Relaxed structures: ScAgTe2

Films of ScAgTe2 were cut with (10-10) or (11-20) faces. Each has the bulk's composition, and bare surfaces. The in-plane lattice was held at the bulk's, and all atoms relaxed.

ScAgTe2 (P-3m1), relaxed in r2SCAN+D3(BJ)-ATM:
{"group": "P-3m1", "cell": {"a": 4.188, "c": 6.858}, "sites": [["Ag", "1a", 0, 0, 0], ["Sc", "1b", 0, 0, 0.5], ["Te", "2d", "1/3", "2/3", 0.2569]]}

The (10-10) surface of ScAgTe2 (P-3m1), 10.8 Å film, relaxed in HSE06:
12
Lattice="4.2034 0 0 0 6.9342 0 0 0 22.5841" pbc="T T F"
Te 0 1.742 6.42
Ag 2.102 0.059 7.701
Sc 2.102 3.158 7.771
Te 0 5.037 8.736
Te 2.102 1.74 10.216
Ag 0 0 11.292
Sc 0 3.467 11.292
Te 2.102 5.194 12.368
Te 0 1.897 13.848
Sc 2.102 3.776 14.813
Ag 2.102 6.875 14.883
Te 0 5.192 16.164

The (10-10) surface of ScAgTe2 (P-3m1), 10.8 Å film, relaxed in PBEsol:
12
Lattice="4.1501 0 0 0 6.7203 0 0 0 22.5841" pbc="T T F"
Te 0 1.642 6.476
Ag 2.075 0.058 7.762
Sc 2.075 3.091 7.814
Te 0 4.958 8.774
Te 2.075 1.648 10.215
Ag 0 0 11.292
Sc 0 3.36 11.292
Te 2.075 5.072 12.369
Te 0 1.763 13.81
Sc 2.075 3.63 14.77
Ag 2.075 6.663 14.822
Te 0 5.079 16.108

The (10-10) surface of ScAgTe2 (P-3m1), 10.8 Å film, relaxed in r2SCAN:
12
Lattice="4.2104 0 0 0 6.9031 0 0 0 22.5841" pbc="T T F"
Te 0 1.693 6.418
Ag 2.105 0.047 7.722
Sc 2.105 3.128 7.764
Te 0 5.021 8.724
Te 2.105 1.717 10.215
Ag 0 0 11.292
Sc 0 3.452 11.292
Te 2.105 5.186 12.369
Te 0 1.882 13.86
Sc 2.105 3.775 14.821
Ag 2.105 6.856 14.862
Te 0 5.21 16.166

The (10-10) surface of ScAgTe2 (P-3m1), 10.8 Å film, relaxed in r2SCAN+D3(BJ)-ATM:
12
Lattice="4.1878 0 0 0 6.8584 0 0 0 22.5841" pbc="T T F"
Te 0 1.685 6.424
Ag 2.094 0.04 7.736
Sc 2.094 3.119 7.772
Te 0 5.001 8.74
Te 2.094 1.704 10.214
Ag 0 0 11.292
Sc 0 3.429 11.292
Te 2.094 5.155 12.37
Te 0 1.857 13.844
Sc 2.094 3.739 14.812
Ag 2.094 6.818 14.848
Te 0 5.173 16.16

The (11-20) surface of ScAgTe2 (P-3m1), 10.4 Å film, relaxed in HSE06:
20
Lattice="6.9342 0 0 0 7.2804 0 0 0 21.3" pbc="T T F"
Te 4.986 1.469 6.123
Te 1.948 5.811 6.123
Ag 0 3.64 6.692
Sc 3.467 3.64 6.933
Ag 0 0 7.467
Sc 3.467 0 8.459
Te 1.711 2.299 8.634
Te 5.223 4.981 8.634
Te 5.053 1.208 10.65
Ag 0 3.64 10.65
Sc 3.467 3.64 10.65
Te 1.881 6.073 10.65
Te 1.711 2.299 12.666
Te 5.223 4.981 12.666
Sc 3.467 0 12.841
Ag 0 0 13.833
Sc 3.467 3.64 14.367
Ag 0 3.64 14.608
Te 4.986 1.469 15.177
Te 1.948 5.811 15.177

The (11-20) surface of ScAgTe2 (P-3m1), 10.4 Å film, relaxed in PBEsol:
20
Lattice="6.7203 0 0 0 7.1882 0 0 0 21.3" pbc="T T F"
Te 4.934 1.412 6.234
Te 1.787 5.776 6.234
Ag 0 3.594 6.735
Sc 3.36 3.594 6.94
Ag 0 0 7.9
Sc 3.36 0 8.479
Te 1.632 2.288 8.667
Te 5.088 4.901 8.667
Te 4.979 1.167 10.65
Ag 0 3.594 10.65
Sc 3.36 3.594 10.65
Te 1.741 6.021 10.65
Te 1.632 2.288 12.633
Te 5.088 4.901 12.633
Sc 3.36 0 12.821
Ag 0 0 13.4
Sc 3.36 3.594 14.36
Ag 0 3.594 14.565
Te 4.934 1.412 15.066
Te 1.787 5.776 15.066

The (11-20) surface of ScAgTe2 (P-3m1), 10.4 Å film, relaxed in r2SCAN:
20
Lattice="6.9031 0 0 0 7.2926 0 0 0 21.3" pbc="T T F"
Te 5.007 1.469 6.138
Te 1.896 5.823 6.138
Ag 0 3.646 6.698
Sc 3.452 3.646 6.911
Ag 0 0 7.595
Sc 3.452 0 8.458
Te 1.701 2.309 8.63
Te 5.202 4.984 8.63
Te 5.057 1.206 10.65
Ag 0 3.646 10.65
Sc 3.452 3.646 10.65
Te 1.846 6.086 10.65
Te 1.701 2.309 12.67
Te 5.202 4.984 12.67
Sc 3.452 0 12.842
Ag 0 0 13.705
Sc 3.452 3.646 14.389
Ag 0 3.646 14.602
Te 5.007 1.469 15.162
Te 1.896 5.823 15.162

The (11-20) surface of ScAgTe2 (P-3m1), 10.4 Å film, relaxed in r2SCAN+D3(BJ)-ATM:
20
Lattice="6.8584 0 0 0 7.2535 0 0 0 21.3" pbc="T T F"
Te 4.992 1.443 6.169
Te 1.866 5.81 6.169
Ag 0 3.627 6.706
Sc 3.429 3.627 6.91
Ag 0 0 7.735
Sc 3.429 0 8.465
Te 1.691 2.303 8.642
Te 5.167 4.95 8.642
Te 5.046 1.191 10.65
Ag 0 3.627 10.65
Sc 3.429 3.627 10.65
Te 1.813 6.062 10.65
Te 1.691 2.303 12.658
Te 5.167 4.95 12.658
Sc 3.429 0 12.835
Ag 0 0 13.565
Sc 3.429 3.627 14.39
Ag 0 3.627 14.594
Te 4.992 1.443 15.131
Te 1.866 5.81 15.131
